Relaxed structures: Pt2Sn3

The amount of Cu in Pt2Sn3 was varied, by putting it in place of one Pt atom in cells of 30 and 10 atoms. In each cell the atoms and the lattice relaxed.

Pt2Sn3 (P63/mmc), relaxed in rev-vdW-DF2 (CP2K):
{"group": "P6_3/mmc", "cell": {"a": 4.45, "c": 13.299}, "sites": [["Pt", "4f", "1/3", "2/3", 0.1442], ["Sn", "2b", 0, 0, 0.25], ["Sn", "4f", "1/3", "2/3", 0.5722]]}

Cu substituting for Pt in Pt2Sn3 (P63/mmc), 8.33% Cu, relaxed in r2SCAN (our DFT code):
{"group": "P31m", "cell": {"a": 7.573, "c": 13.002}, "sites": [["Cu", "1a", 0, 0, 0.1454], ["Pt", "1a", 0, 0, 0.3456], ["Pt", "2b", "1/3", "2/3", 0.1425], ["Pt", "2b", "1/3", "2/3", 0.3585], ["Pt", "3c", 0, 0.3331, 0.6425], ["Pt", "3c", 0, 0.3335, 0.8571], ["Sn", "1a", 0, 0, 0.57], ["Sn", "1a", 0, 0, 0.9314], ["Sn", "2b", "1/3", "2/3", 0.5709], ["Sn", "2b", "1/3", "2/3", 0.9298], ["Sn", "3c", 0, 0.3274, 0.0724], ["Sn", "3c", 0, 0.3298, 0.4277], ["Sn", "3c", 0, 0.6617, 0.2515], ["Sn", "3c", 0, 0.6663, 0.7501]]}

Cu substituting for Pt in Pt2Sn3 (P63/mmc), 8.33% Cu, relaxed in PBEsol (our DFT code):
{"group": "P31m", "cell": {"a": 7.549, "c": 12.933}, "sites": [["Cu", "1a", 0, 0, 0.1456], ["Pt", "1a", 0, 0, 0.3454], ["Pt", "2b", "1/3", "2/3", 0.1432], ["Pt", "2b", "1/3", "2/3", 0.3579], ["Pt", "3c", 0, 0.3327, 0.6431], ["Pt", "3c", 0, 0.3337, 0.8567], ["Sn", "1a", 0, 0, 0.5699], ["Sn", "1a", 0, 0, 0.9305], ["Sn", "2b", "1/3", "2/3", 0.5713], ["Sn", "2b", "1/3", "2/3", 0.9298], ["Sn", "3c", 0, 0.327, 0.0728], ["Sn", "3c", 0, 0.33, 0.4275], ["Sn", "3c", 0, 0.6622, 0.2511], ["Sn", "3c", 0, 0.6663, 0.7502]]}

Cu substituting for Pt in Pt2Sn3 (P63/mmc), 8.33% Cu, relaxed in HSE06 (our DFT code):
{"group": "P31m", "cell": {"a": 7.552, "c": 12.976}, "sites": [["Cu", "1a", 0, 0, 0.1455], ["Pt", "1a", 0, 0, 0.346], ["Pt", "2b", "1/3", "2/3", 0.1427], ["Pt", "2b", "1/3", "2/3", 0.3587], ["Pt", "3c", 0, 0.3329, 0.8567], ["Pt", "3c", 0, 0.3337, 0.6424], ["Sn", "1a", 0, 0, 0.5705], ["Sn", "1a", 0, 0, 0.9319], ["Sn", "2b", "1/3", "2/3", 0.5705], ["Sn", "2b", "1/3", "2/3", 0.9293], ["Sn", "3c", 0, 0.3292, 0.0715], ["Sn", "3c", 0, 0.3294, 0.428], ["Sn", "3c", 0, 0.6609, 0.2528], ["Sn", "3c", 0, 0.6663, 0.7499]]}

Cu substituting for Pt in Pt2Sn3 (P63/mmc), 8.33% Cu, relaxed in rev-vdW-DF2 (CP2K):
{"group": "P31m", "cell": {"a": 7.719, "c": 13.243}, "sites": [["Cu", "1a", 0, 0, 0.1469], ["Pt", "1a", 0, 0, 0.3451], ["Pt", "2b", "1/3", "2/3", 0.144], ["Pt", "2b", "1/3", "2/3", 0.3574], ["Pt", "3c", 0, 0.3323, 0.6438], ["Pt", "3c", 0, 0.335, 0.8555], ["Sn", "1a", 0, 0, 0.5711], ["Sn", "1a", 0, 0, 0.9279], ["Sn", "2b", "1/3", "2/3", 0.5719], ["Sn", "2b", "1/3", "2/3", 0.9292], ["Sn", "3c", 0, 0.3281, 0.0729], ["Sn", "3c", 0, 0.3299, 0.4271], ["Sn", "3c", 0, 0.6611, 0.2519], ["Sn", "3c", 0, 0.6663, 0.7501]]}

Cu substituting for Pt in Pt2Sn3 (P63/mmc), 25% Cu, relaxed in r2SCAN (our DFT code):
10
Lattice="4.3796 0 0 -2.1898 3.7928 0 0 0 12.8765" pbc="T T T"
Sn 2.19 1.264 0.955
Cu 0 2.529 1.873
Sn 0 0 3.253
Pt 0 2.529 4.504
Sn 2.19 1.264 5.476
Sn 0 2.529 7.331
Pt 2.19 1.264 8.262
Sn 0 0 9.668
Pt 2.19 1.264 11.045
Sn 0 2.529 12.016

Cu substituting for Pt in Pt2Sn3 (P63/mmc), 25% Cu, relaxed in PBEsol (our DFT code):
10
Lattice="4.3643 0 0 -2.1822 3.7796 0 0 0 12.8011" pbc="T T T"
Sn 2.182 1.26 0.962
Cu 0 2.52 1.863
Sn 0 0 3.222
Pt 0 2.52 4.472
Sn 2.182 1.26 5.44
Sn 0 2.52 7.291
Pt 2.182 1.26 8.221
Sn 0 0 9.613
Pt 2.182 1.26 10.979
Sn 0 2.52 11.942

Cu substituting for Pt in Pt2Sn3 (P63/mmc), 25% Cu, relaxed in HSE06 (our DFT code):
10
Lattice="4.3743 0 0 -2.1871 3.7882 0 0 0 12.8765" pbc="T T T"
Sn 2.187 1.263 0.929
Cu 0 2.525 1.879
Sn 0 0 3.293
Pt 0 2.525 4.516
Sn 2.187 1.263 5.483
Sn 0 2.525 7.333
Pt 2.187 1.263 8.258
Sn 0 0 9.661
Pt 2.187 1.263 11.03
Sn 0 2.525 11.999

Cu substituting for Pt in Pt2Sn3 (P63/mmc), 25% Cu, relaxed in HSEsol (our DFT code):
10
Lattice="4.3333 0 0 -2.1666 3.7527 0 0 0 12.7548" pbc="T T T"
Sn 2.167 1.251 0.93
Cu 0 2.502 1.858
Sn 0 0 3.247
Pt 0 2.502 4.467
Sn 2.167 1.251 5.43
Sn 0 2.502 7.26
Pt 2.167 1.251 8.183
Sn 0 0 9.573
Pt 2.167 1.251 10.929
Sn 0 2.502 11.896

Cu substituting for Pt in Pt2Sn3 (P63/mmc), 25% Cu, relaxed in rev-vdW-DF2 (CP2K):
10
Lattice="4.4686 0 0 -2.2343 3.8699 0 0 0 13.1123" pbc="T T T"
Sn 2.234 1.29 0.97
Cu 0 2.58 1.924
Sn 0 0 3.327
Pt 0 2.58 4.584
Sn 2.234 1.29 5.574
Sn 0 2.58 7.485
Pt 2.234 1.29 8.427
Sn 0 0 9.841
Pt 2.234 1.29 11.227
Sn 0 2.58 12.203
